Relaxed structures: Ba3SnO

In Ba3SnO, one O atom in 8 was replaced by N or S. All runs used one cell of 40 atoms, in which the atoms and the lattice relaxed.

Ba3SnO (Pm-3m), relaxed in GAM (VASP):
{"group": "Pm-3m", "cell": {"a": 5.581}, "sites": [["Ba", "3c", 0, 0.5, 0.5], ["O", "1b", 0.5, 0.5, 0.5], ["Sn", "1a", 0, 0, 0]]}

Ba3SnO (Pm-3m), relaxed in r2SCAN+rVV10 (our DFT code):
{"group": "Pm-3m", "cell": {"a": 5.433}, "sites": [["Ba", "3c", 0, 0.5, 0.5], ["O", "1b", 0.5, 0.5, 0.5], ["Sn", "1a", 0, 0, 0]]}

Ba3SnO (Pm-3m), relaxed in HSE06 (our DFT code):
{"group": "Pm-3m", "cell": {"a": 5.466}, "sites": [["Ba", "3c", 0, 0.5, 0.5], ["O", "1b", 0.5, 0.5, 0.5], ["Sn", "1a", 0, 0, 0]]}

Ba3SnO (Pm-3m), relaxed in PBE0+SOC (our DFT code):
{"group": "Pm-3m", "cell": {"a": 5.463}, "sites": [["Ba", "3c", 0, 0.5, 0.5], ["O", "1b", 0.5, 0.5, 0.5], ["Sn", "1a", 0, 0, 0]]}

N substituting for O in Ba3SnO (Pm-3m), 1 in 8, relaxed in r2SCAN (our DFT code):
{"group": "Pm-3m", "cell": {"a": 10.958}, "sites": [["Ba", "6e", 0, 0, 0.246], ["Ba", "6f", 0.2498, 0.5, 0.5], ["Ba", "12h", 0, 0.2487, 0.5], ["N", "1a", 0, 0, 0], ["O", "1b", 0.5, 0.5, 0.5], ["O", "3c", 0, 0.5, 0.5], ["O", "3d", 0, 0, 0.5], ["Sn", "8g", 0.2517, 0.2517, 0.2517]]}

N substituting for O in Ba3SnO (Pm-3m), 1 in 8, relaxed in PBEsol (our DFT code):
{"group": "Pm-3m", "cell": {"a": 10.788}, "sites": [["Ba", "6e", 0, 0, 0.2465], ["Ba", "6f", 0.2498, 0.5, 0.5], ["Ba", "12h", 0, 0.2487, 0.5], ["N", "1a", 0, 0, 0], ["O", "1b", 0.5, 0.5, 0.5], ["O", "3c", 0, 0.5, 0.5], ["O", "3d", 0, 0, 0.5], ["Sn", "8g", 0.2516, 0.2516, 0.2516]]}

N substituting for O in Ba3SnO (Pm-3m), 1 in 8, relaxed in GAM (VASP):
{"group": "Pm-3m", "cell": {"a": 11.185}, "sites": [["Ba", "6e", 0, 0, 0.2466], ["Ba", "6f", 0.2498, 0.5, 0.5], ["Ba", "12h", 0, 0.2488, 0.5], ["N", "1a", 0, 0, 0], ["O", "1b", 0.5, 0.5, 0.5], ["O", "3c", 0, 0.5, 0.5], ["O", "3d", 0, 0, 0.5], ["Sn", "8g", 0.2516, 0.2516, 0.2516]]}

N substituting for O in Ba3SnO (Pm-3m), 1 in 8, relaxed in r2SCAN+rVV10 (our DFT code):
{"group": "Pm-3m", "cell": {"a": 10.892}, "sites": [["Ba", "6e", 0, 0, 0.2463], ["Ba", "6f", 0.2498, 0.5, 0.5], ["Ba", "12h", 0, 0.2487, 0.5], ["N", "1a", 0, 0, 0], ["O", "1b", 0.5, 0.5, 0.5], ["O", "3c", 0, 0.5, 0.5], ["O", "3d", 0, 0, 0.5], ["Sn", "8g", 0.2517, 0.2517, 0.2517]]}

N substituting for O in Ba3SnO (Pm-3m), 1 in 8, relaxed in HSE06 (our DFT code):
{"group": "Pm-3m", "cell": {"a": 10.952}, "sites": [["Ba", "6e", 0, 0, 0.2457], ["Ba", "6f", 0.2498, 0.5, 0.5], ["Ba", "12h", 0, 0.2486, 0.5], ["N", "1a", 0, 0, 0], ["O", "1b", 0.5, 0.5, 0.5], ["O", "3c", 0, 0.5, 0.5], ["O", "3d", 0, 0, 0.5], ["Sn", "8g", 0.2521, 0.2521, 0.2521]]}

S substituting for O in Ba3SnO (Pm-3m), 1 in 8, relaxed in r2SCAN (our DFT code):
{"group": "Pm-3m", "cell": {"a": 11.068}, "sites": [["Ba", "6e", 0, 0, 0.2676], ["Ba", "6f", 0.252, 0.5, 0.5], ["Ba", "12h", 0, 0.254, 0.5], ["O", "1b", 0.5, 0.5, 0.5], ["O", "3c", 0, 0.5, 0.5], ["O", "3d", 0, 0, 0.5], ["S", "1a", 0, 0, 0], ["Sn", "8g", 0.2521, 0.2521, 0.2521]]}

S substituting for O in Ba3SnO (Pm-3m), 1 in 8, relaxed in PBEsol (our DFT code):
{"group": "Pm-3m", "cell": {"a": 10.907}, "sites": [["Ba", "6e", 0, 0, 0.2675], ["Ba", "6f", 0.2518, 0.5, 0.5], ["Ba", "12h", 0, 0.2537, 0.5], ["O", "1b", 0.5, 0.5, 0.5], ["O", "3c", 0, 0.5, 0.5], ["O", "3d", 0, 0, 0.5], ["S", "1a", 0, 0, 0], ["Sn", "8g", 0.2519, 0.2519, 0.2519]]}

S substituting for O in Ba3SnO (Pm-3m), 1 in 8, relaxed in GAM (VASP):
{"group": "Pm-3m", "cell": {"a": 11.293}, "sites": [["Ba", "6e", 0, 0, 0.2675], ["Ba", "6f", 0.2521, 0.5, 0.5], ["Ba", "12h", 0, 0.2544, 0.5], ["O", "1b", 0.5, 0.5, 0.5], ["O", "3c", 0, 0.5, 0.5], ["O", "3d", 0, 0, 0.5], ["S", "1a", 0, 0, 0], ["Sn", "8g", 0.2509, 0.2509, 0.2509]]}

S substituting for O in Ba3SnO (Pm-3m), 1 in 8, relaxed in r2SCAN+rVV10 (our DFT code):
{"group": "Pm-3m", "cell": {"a": 10.998}, "sites": [["Ba", "6e", 0, 0, 0.2675], ["Ba", "6f", 0.2518, 0.5, 0.5], ["Ba", "12h", 0, 0.2537, 0.5], ["O", "1b", 0.5, 0.5, 0.5], ["O", "3c", 0, 0.5, 0.5], ["O", "3d", 0, 0, 0.5], ["S", "1a", 0, 0, 0], ["Sn", "8g", 0.2519, 0.2519, 0.2519]]}

S substituting for O in Ba3SnO (Pm-3m), 1 in 8, relaxed in HSE06 (our DFT code):
{"group": "Pm-3m", "cell": {"a": 11.064}, "sites": [["Ba", "6e", 0, 0, 0.2674], ["Ba", "6f", 0.2523, 0.5, 0.5], ["Ba", "12h", 0, 0.2542, 0.5], ["O", "1b", 0.5, 0.5, 0.5], ["O", "3c", 0, 0.5, 0.5], ["O", "3d", 0, 0, 0.5], ["S", "1a", 0, 0, 0], ["Sn", "8g", 0.2522, 0.2522, 0.2522]]}

S substituting for O in Ba3SnO (Pm-3m), 1 in 8, relaxed in PBE0+SOC (our DFT code):
{"group": "Pm-3m", "cell": {"a": 11.057}, "sites": [["Ba", "6e", 0, 0, 0.2673], ["Ba", "6f", 0.2522, 0.5, 0.5], ["Ba", "12h", 0, 0.2541, 0.5], ["O", "1b", 0.5, 0.5, 0.5], ["O", "3c", 0, 0.5, 0.5], ["O", "3d", 0, 0, 0.5], ["S", "1a", 0, 0, 0], ["Sn", "8g", 0.2522, 0.2522, 0.2522]]}
